Crystal record: Ti6BGaSi (P-6)

Ti6BGaSi was built from Ti6BSi2 (P-62m) by replacing 50% of the Si by Ga in an ordered pattern.

The geometry is from PBEsol (VASP, 520 eV cutoff) under symmetry constraints. Values from the machine-learned potential PET-OMAD-S, r2SCAN (our DFT code) and PBE (our DFT code) follow a separate relaxation.

Computing times, on virtual CPUs of a shared Intel Xeon (Granite Rapids) server
Method | k-points | One run
PBEsol (VASP) | 6×6×10 | not given
PBE (our DFT code) | 6×6×10 | 27 s on 1 CPU
r2SCAN (our DFT code) | 6×6×10 | 87 s on 1 CPU
PET-OMAD-S | n/a | under 1 s on 1 CPU
One run is the wall time to compute the 9-atom cell from scratch, at fixed geometry with those k-points, plus any analysis of its bands, orbitals and charges, which differs between methods.

The density of states is a broadened average over interpolated bands, and can be 20% or more from the value at the Fermi level itself. The orbitals' densities at the program's own Fermi level add up to more than the PBEsol density of states. Two such values in three are over 10% too low, and some by half.

The crystal is hexagonal (P-6). Its primitive cell in fractional coordinates:
a, b, c = 6.804, 6.804, 3.277 Å; α, β, γ = 90°, 90°, 120°
B 0 0 0
Ga 0.3333 0.6667 0.5
Si 0.6667 0.3333 0.5
Ti 0.238 0.0012 0.5
Ti 0.7632 0.762 0.5
Ti 0.9988 0.2368 0.5
Ti 0.6105 0.0101 0
Ti 0.3996 0.3895 0
Ti 0.9899 0.6004 0

At 0 K, PET-OMAD-S finds no imaginary vibration in a supercell of 18 atoms.

Property | Method and value
Formation energy (eV/atom) | PBEsol gives −0.586, PET-OMAD-S gives −0.583, r2SCAN gives −0.600, PBE gives −0.548
Volume per atom (Å³) | PBEsol gives 14.60, PET-OMAD-S gives 14.57, r2SCAN gives 14.92, PBE gives 15.07
Bulk modulus (GPa) | PET-OMAD-S gives 132
Density of states within 0.4 eV of E_F (states/eV per atom) | PBEsol gives 0.90, r2SCAN gives 0.80, PBE gives 0.92

It has no band gap in PBEsol, and the states at the Fermi level are mainly Ti d.